Relaxed structures: MoTiS4

Biaxial strain was applied to MoTiS4 in the (0001) plane. Positive strain is tensile. The atoms and the rest of the lattice relaxed, so that the only stress is the imposed one.

MoTiS4 (P-3m1), -1.5% biaxial strain in the (0001) plane, relaxed in PBE+D3(BJ) (GPAW):
{"group": "P-3m1", "cell": {"a": 3.17, "c": 23.854}, "sites": [["Mo", "2d", "1/3", "2/3", 0.3744], ["S", "2d", "1/3", "2/3", 0.0602], ["S", "2d", "1/3", "2/3", 0.1895], ["S", "2d", "1/3", "2/3", 0.5603], ["S", "2d", "1/3", "2/3", 0.6909], ["Ti", "2d", "1/3", "2/3", 0.8754]]}

MoTiS4 (P-3m1), +1.5% biaxial strain in the (0001) plane, relaxed in PBE+D3(BJ) (GPAW):
{"group": "P-3m1", "cell": {"a": 3.266, "c": 23.603}, "sites": [["Mo", "2d", "1/3", "2/3", 0.3741], ["S", "2d", "1/3", "2/3", 0.0604], ["S", "2d", "1/3", "2/3", 0.1887], ["S", "2d", "1/3", "2/3", 0.5612], ["S", "2d", "1/3", "2/3", 0.6906], ["Ti", "2d", "1/3", "2/3", 0.8757]]}

MoTiS4 (P-3m1), +3% biaxial strain in the (0001) plane, relaxed in PBE+D3(BJ) (GPAW):
{"group": "P-3m1", "cell": {"a": 3.315, "c": 23.434}, "sites": [["Mo", "2d", "1/3", "2/3", 0.3739], ["S", "2d", "1/3", "2/3", 0.0602], ["S", "2d", "1/3", "2/3", 0.1882], ["S", "2d", "1/3", "2/3", 0.5616], ["S", "2d", "1/3", "2/3", 0.6907], ["Ti", "2d", "1/3", "2/3", 0.8761]]}

MoTiS4 (P-3m1), +3% biaxial strain in the (0001) plane, other dimensions held, relaxed in PBE+D3(BJ) (GPAW):
{"group": "P-3m1", "cell": {"a": 3.315, "c": 23.731}, "sites": [["Mo", "2d", "1/3", "2/3", 0.3739], ["S", "2d", "1/3", "2/3", 0.061], ["S", "2d", "1/3", "2/3", 0.1878], ["S", "2d", "1/3", "2/3", 0.5623], ["S", "2d", "1/3", "2/3", 0.6899], ["Ti", "2d", "1/3", "2/3", 0.8759]]}
